Relaxed structures: LaNi2SiGe

Films of LaNi2SiGe with (110) faces were cut to different thicknesses. Each has the bulk's composition, and bare surfaces. Indices refer to the conventional cell of the ordered crystal (Fmm2). On the tetragonal axes of the simpler crystal in which Si and Ge aren't told apart, (110) is of the type {100}. The in-plane lattice was held at the bulk's, and all atoms relaxed.

The (110) surface of LaNi2SiGe (I4mm), 4.1 Å film, relaxed in PBEsol (Quantum ESPRESSO):
10
Lattice="4.1101 0 0 0 9.6826 0 0 0 15.057" pbc="T T F"
Ge 2.037 1.15 6.082
Ni 4.092 2.185 6.608
Si 2.037 8.341 6.577
La 2.037 5.05 6.718
Ni 4.092 7.481 7.098
Ni 2.037 2.639 7.959
La 4.092 0.209 8.339
Ni 2.037 7.026 8.449
Si 4.092 3.499 8.48
Ge 4.092 5.992 8.975

The (110) surface of LaNi2SiGe (I4mm), 6.2 Å film, relaxed in PBEsol (Quantum ESPRESSO):
15
Lattice="4.1101 0 0 0 9.6826 0 0 0 17.1139" pbc="T T F"
Ge 2.031 1.352 6.426
La 2.031 4.798 6.461
Si 2.031 8.282 6.507
Ni 4.086 2.365 6.748
Ni 4.087 7.41 6.779
La 4.086 0.027 8.557
Ni 2.031 2.518 8.557
Si 4.086 3.6 8.557
Ge 4.086 5.991 8.557
Ni 2.031 7.228 8.557
Ni 4.086 7.41 10.335
Ni 4.087 2.365 10.366
Si 2.031 8.282 10.607
Ge 2.031 1.352 10.688
La 2.031 4.798 10.653

The (110) surface of LaNi2SiGe (I4mm), 8.2 Å film, relaxed in PBEsol (Quantum ESPRESSO):
20
Lattice="4.1101 0 0 0 9.6826 0 0 0 19.1709" pbc="T T F"
Ge 2.026 1.456 6.361
Si 2.026 8.18 6.435
La 2.026 4.818 6.552
Ni 4.081 2.459 6.782
Ni 4.081 7.293 6.766
La 4.081 -0.001 8.344
Ni 2.026 2.524 8.505
Ni 2.026 7.236 8.507
Si 4.081 3.569 8.708
Ge 4.081 6.037 8.703
Ge 2.025 1.196 10.468
Si 2.025 8.411 10.463
Ni 4.08 2.394 10.664
Ni 4.08 7.366 10.666
La 2.026 4.841 10.827
Ni 2.025 2.452 12.405
Ni 2.025 7.3 12.389
La 4.081 9.659 12.619
Si 4.08 3.339 12.736
Ge 4.08 6.297 12.809
